Relaxed structures: PbBiFeTiO6

In PbBiFeTiO6, a fraction x of the Ti atoms was replaced by Zr. Every composition used one cell of 20 atoms with 2 of these sites, and the atoms and the lattice relaxed.

PbBiFeTiO6 (started in Imm2), spin-polarized, relaxed in BLYP (SIESTA):
{"group": "C2", "cell": {"a": 7.746, "b": 9.959, "c": 5.463, "beta": 134.84}, "sites": [["Bi", "2a", 0, 0.4704, 0], ["Fe", "2b", 0, 0.7637, 0.5], ["O", "2b", 0, 0.0991, 0.5], ["O", "2b", 0, 0.5804, 0.5], ["O", "4c", 0.2443, 0.335, 0.9959], ["O", "4c", 0.2444, 0.3351, 0.4927], ["Pb", "2a", 0, 0.0005, 0], ["Ti", "2b", 0, 0.2761, 0.5]]}

Pb2Bi2Fe2ZrTiO12 (C2), spin-polarized, not the ground state, unstable to distortion according to a learned potential, relaxed in PBEsol (VASP):
{"group": "C2", "cell": {"a": 7.688, "b": 9.231, "c": 7.664, "beta": 90.35}, "sites": [["Bi", "4c", 0.2376, 0.7728, 0.2539], ["Fe", "2a", 0, 0.9883, 0], ["Fe", "2b", 0, 0.4795, 0.5], ["O", "2a", 0, 0.186, 0], ["O", "2a", 0, 0.6731, 0], ["O", "2b", 0, 0.1617, 0.5], ["O", "2b", 0, 0.6779, 0.5], ["O", "4c", 0.0019, 0.9174, 0.2528], ["O", "4c", 0.0059, 0.4072, 0.7396], ["O", "4c", 0.2389, 0.9124, 0.0081], ["O", "4c", 0.2462, 0.9152, 0.4948], ["Pb", "4c", 0.2456, 0.7422, 0.7463], ["Ti", "2b", 0, 0.9736, 0.5], ["Zr", "2a", 0, 0.465, 0]]}

Pb2Bi2Fe2ZrTiO12 (C2), spin-polarized, not the ground state, unstable to distortion according to a learned potential, relaxed in BLYP (SIESTA):
{"group": "C2", "cell": {"a": 7.842, "b": 10.061, "c": 7.825, "beta": 90.11}, "sites": [["Bi", "4c", 0.2398, 0.7806, 0.2541], ["Fe", "2a", 0, 0.9874, 0], ["Fe", "2b", 0, 0.4822, 0.5], ["O", "2a", 0, 0.1693, 0], ["O", "2a", 0, 0.6664, 0], ["O", "2b", 0, 0.1508, 0.5], ["O", "2b", 0, 0.6649, 0.5], ["O", "4c", 0.0019, 0.9165, 0.2549], ["O", "4c", 0.0051, 0.4091, 0.7426], ["O", "4c", 0.2424, 0.9122, 0.0056], ["O", "4c", 0.2448, 0.9148, 0.4965], ["Pb", "4c", 0.248, 0.7504, 0.7479], ["Ti", "2b", 0, 0.9765, 0.5], ["Zr", "2a", 0, 0.4747, 0]]}

PbBiFeZrO6 (Imm2), spin-polarized, relaxed in r2SCAN (VASP):
{"group": "Imm2", "cell": {"a": 5.491, "b": 5.571, "c": 9.282}, "sites": [["Bi", "2a", 0, 0, 0.4749], ["Fe", "2b", 0, 0.5, 0.7696], ["O", "2b", 0, 0.5, 0.0749], ["O", "2b", 0, 0.5, 0.5709], ["O", "8e", 0.2499, 0.2364, 0.3382], ["Pb", "2a", 0, 0, 0.0077], ["Zr", "2b", 0, 0.5, 0.2797]]}

PbBiFeZrO6 (Imm2), spin-polarized, relaxed in PBEsol (VASP):
{"group": "Imm2", "cell": {"a": 5.449, "b": 5.525, "c": 9.314}, "sites": [["Bi", "2a", 0, 0, 0.4764], ["Fe", "2b", 0, 0.5, 0.768], ["O", "2b", 0, 0.5, 0.0746], ["O", "2b", 0, 0.5, 0.5704], ["O", "8e", 0.249, 0.2629, 0.8388], ["Pb", "2a", 0, 0, 0.0072], ["Zr", "2b", 0, 0.5, 0.2788]]}

PbBiFeZrO6 (started in Imm2), spin-polarized, relaxed in BLYP (SIESTA) (doubtful: it relaxed to a cell whose proportions differ from the given one's by over 8%):
{"group": "C2", "cell": {"a": 7.901, "b": 10.223, "c": 5.564, "beta": 134.76}, "sites": [["Bi", "2a", 0, 0.5318, 0], ["Fe", "2b", 0, 0.7325, 0.5], ["O", "2b", 0, 0.4169, 0.5], ["O", "2b", 0, 0.9124, 0.5], ["O", "4c", 0.2417, 0.6614, 0.9923], ["O", "4c", 0.2418, 0.6613, 0.4913], ["Pb", "2a", 0, 0.0017, 0], ["Zr", "2b", 0, 0.2289, 0.5]]}
